Relaxed structures: GaP

In GaP, a fraction x of the P atoms was replaced by As. Every composition used one cell of 8 atoms with 4 of these sites, and the atoms and the lattice relaxed.

GaP (F-43m), relaxed in r2SCAN (our DFT code):
{"group": "F-43m", "cell": {"a": 5.451}, "sites": [["Ga", "4a", 0, 0, 0], ["P", "4d", 0.25, 0.25, 0.75]]}

GaP (F-43m), relaxed in PBEsol+D3(BJ) (GPAW):
{"group": "F-43m", "cell": {"a": 5.44}, "sites": [["Ga", "4a", 0, 0, 0], ["P", "4d", 0.25, 0.25, 0.75]]}

GaP (F-43m), relaxed in r2SCAN+D3(BJ) (GPAW):
{"group": "F-43m", "cell": {"a": 5.456}, "sites": [["Ga", "4a", 0, 0, 0], ["P", "4d", 0.25, 0.25, 0.75]]}

GaP (F-43m), relaxed in PBEsol+D3 (SIESTA):
{"group": "F-43m", "cell": {"a": 5.442}, "sites": [["Ga", "4a", 0, 0, 0], ["P", "4d", 0.25, 0.25, 0.75]]}

Ga4AsP3 (P-43m), relaxed in r2SCAN (our DFT code):
{"group": "P-43m", "cell": {"a": 5.504}, "sites": [["As", "1b", 0.5, 0.5, 0.5], ["Ga", "4e", 0.2458, 0.2458, 0.7542], ["P", "3d", 0, 0, 0.5]]}

Ga4AsP3 (P-43m), relaxed in r2SCAN+D3(BJ) (GPAW):
{"group": "P-43m", "cell": {"a": 5.504}, "sites": [["As", "1b", 0.5, 0.5, 0.5], ["Ga", "4e", 0.2461, 0.2461, 0.7539], ["P", "3d", 0, 0, 0.5]]}

Ga2AsP (P-4m2), relaxed in r2SCAN (our DFT code):
{"group": "P-4m2", "cell": {"a": 3.929, "c": 5.56}, "sites": [["As", "1d", 0, 0, 0.5], ["Ga", "2g", 0, 0.5, 0.2415], ["P", "1b", 0.5, 0.5, 0]]}

Ga2AsP (P-4m2), relaxed in PBEsol+D3(BJ) (GPAW):
{"group": "P-4m2", "cell": {"a": 3.914, "c": 5.539}, "sites": [["As", "1d", 0, 0, 0.5], ["Ga", "2g", 0, 0.5, 0.2417], ["P", "1b", 0.5, 0.5, 0]]}

Ga2AsP (P-4m2), relaxed in r2SCAN+D3(BJ) (GPAW):
{"group": "P-4m2", "cell": {"a": 3.925, "c": 5.555}, "sites": [["As", "1d", 0, 0, 0.5], ["Ga", "2g", 0, 0.5, 0.2421], ["P", "1b", 0.5, 0.5, 0]]}

Ga4As3P (P-43m), relaxed in r2SCAN+D3(BJ) (GPAW):
{"group": "P-43m", "cell": {"a": 5.602}, "sites": [["As", "3c", 0, 0.5, 0.5], ["Ga", "4e", 0.246, 0.246, 0.246], ["P", "1a", 0, 0, 0]]}

GaAs (F-43m), relaxed in r2SCAN (our DFT code):
{"group": "F-43m", "cell": {"a": 5.666}, "sites": [["As", "4d", 0.25, 0.25, 0.75], ["Ga", "4a", 0, 0, 0]]}

GaAs (F-43m), relaxed in PBEsol+D3(BJ) (GPAW):
{"group": "F-43m", "cell": {"a": 5.636}, "sites": [["As", "4d", 0.25, 0.25, 0.75], ["Ga", "4a", 0, 0, 0]]}

GaAs (F-43m), relaxed in r2SCAN+D3(BJ) (GPAW):
{"group": "F-43m", "cell": {"a": 5.652}, "sites": [["As", "4d", 0.25, 0.25, 0.75], ["Ga", "4a", 0, 0, 0]]}

GaAs (F-43m), relaxed in PBEsol+D3 (SIESTA):
{"group": "F-43m", "cell": {"a": 5.67}, "sites": [["As", "4d", 0.25, 0.25, 0.75], ["Ga", "4a", 0, 0, 0]]}
